Relaxed structures: Sb8Te9

In Sb8Te9, every Sb atom was replaced by As or Bi. Each began in the structure of Sb8Te9, and the atoms and the lattice relaxed within its symmetry.

Sb8Te9 (R-3m), relaxed in PBE+D3(BJ) (Quantum ESPRESSO):
{"group": "R-3m", "cell": {"a": 4.285, "c": 99.984}, "sites": [["Sb", "6c", 0, 0, 0.1183], ["Sb", "6c", 0, 0, 0.1744], ["Sb", "6c", 0, 0, 0.3528], ["Sb", "6c", 0, 0, 0.4126], ["Te", "3a", 0, 0, 0], ["Te", "6c", 0, 0, 0.0622], ["Te", "6c", 0, 0, 0.2345], ["Te", "6c", 0, 0, 0.2968], ["Te", "6c", 0, 0, 0.4687]]}

As8Te9 (R-3m), relaxed in PBE+D3(BJ) (Quantum ESPRESSO):
{"group": "R-3m", "cell": {"a": 4.032, "c": 94.434}, "sites": [["As", "6c", 0, 0, 0.1201], ["As", "6c", 0, 0, 0.1732], ["As", "6c", 0, 0, 0.3527], ["As", "6c", 0, 0, 0.4146], ["Te", "3a", 0, 0, 0], ["Te", "6c", 0, 0, 0.0641], ["Te", "6c", 0, 0, 0.2327], ["Te", "6c", 0, 0, 0.2968], ["Te", "6c", 0, 0, 0.4705]]}

Bi8Te9 (R-3m), relaxed in PBE+D3(BJ) (Quantum ESPRESSO):
{"group": "R-3m", "cell": {"a": 4.408, "c": 101.621}, "sites": [["Bi", "6c", 0, 0, 0.1178], ["Bi", "6c", 0, 0, 0.175], ["Bi", "6c", 0, 0, 0.353], ["Bi", "6c", 0, 0, 0.4117], ["Te", "3a", 0, 0, 0], ["Te", "6c", 0, 0, 0.0615], ["Te", "6c", 0, 0, 0.2351], ["Te", "6c", 0, 0, 0.2967], ["Te", "6c", 0, 0, 0.4681]]}

Bi8Te9 (R-3m), held on the lattice of Sb8Te9, relaxed in PBE+D3(BJ) (Quantum ESPRESSO):
{"group": "R-3m", "cell": {"a": 4.288, "c": 99.866}, "sites": [["Bi", "6c", 0, 0, 0.1179], ["Bi", "6c", 0, 0, 0.1753], ["Bi", "6c", 0, 0, 0.3532], ["Bi", "6c", 0, 0, 0.4115], ["Te", "3a", 0, 0, 0], ["Te", "6c", 0, 0, 0.0607], ["Te", "6c", 0, 0, 0.2352], ["Te", "6c", 0, 0, 0.2959], ["Te", "6c", 0, 0, 0.4688]]}
